Relaxed structures: Sc

Films of Sc with (111) faces were cut to different thicknesses. Each has the bulk's composition, and bare surfaces. The in-plane lattice was held at the bulk's, and all atoms relaxed.

Sc (Fm-3m), relaxed in LDA (SIESTA):
{"group": "Fm-3m", "cell": {"a": 4.484}, "sites": [["Sc", "4a", 0, 0, 0]]}

The (111) surface of Sc (Fm-3m), 5.4 Å film, relaxed in r2SCAN (GPAW):
2
Lattice="3.289 0 0 -1.6445 2.8484 0 0 0 15.6866" pbc="T T F"
Sc 1.645 0.949 6.632
Sc 0 1.899 9.054

The (111) surface of Sc (Fm-3m), 5.4 Å film, relaxed in PBE (ABINIT):
2
Lattice="3.2701 0 0 -1.6351 2.832 0 0 0 15.6866" pbc="T T F"
Sc 1.635 0.944 6.644
Sc 0 1.888 9.042

The (111) surface of Sc (Fm-3m), 5.4 Å film, relaxed in LDA (SIESTA):
2
Lattice="3.1709 0 0 -1.5854 2.746 0 0 0 15.6866" pbc="T T F"
Sc 1.585 0.915 6.675
Sc 0 1.831 9.012

The (111) surface of Sc (Fm-3m), 8.1 Å film, relaxed in r2SCAN (GPAW):
3
Lattice="3.289 0 0 -1.6445 2.8484 0 0 0 18.3731" pbc="T T F"
Sc 1.645 0.949 6.545
Sc 0 1.899 9.187
Sc 0 0 11.828

The (111) surface of Sc (Fm-3m), 8.1 Å film, relaxed in PBE (ABINIT):
3
Lattice="3.2701 0 0 -1.6351 2.832 0 0 0 18.3731" pbc="T T F"
Sc 1.635 0.944 6.609
Sc 0 1.888 9.187
Sc 0 0 11.764

The (111) surface of Sc (Fm-3m), 8.1 Å film, relaxed in LDA (SIESTA):
3
Lattice="3.1709 0 0 -1.5854 2.746 0 0 0 18.3731" pbc="T T F"
Sc 1.585 0.915 6.691
Sc 0 1.831 9.187
Sc 0 0 11.682
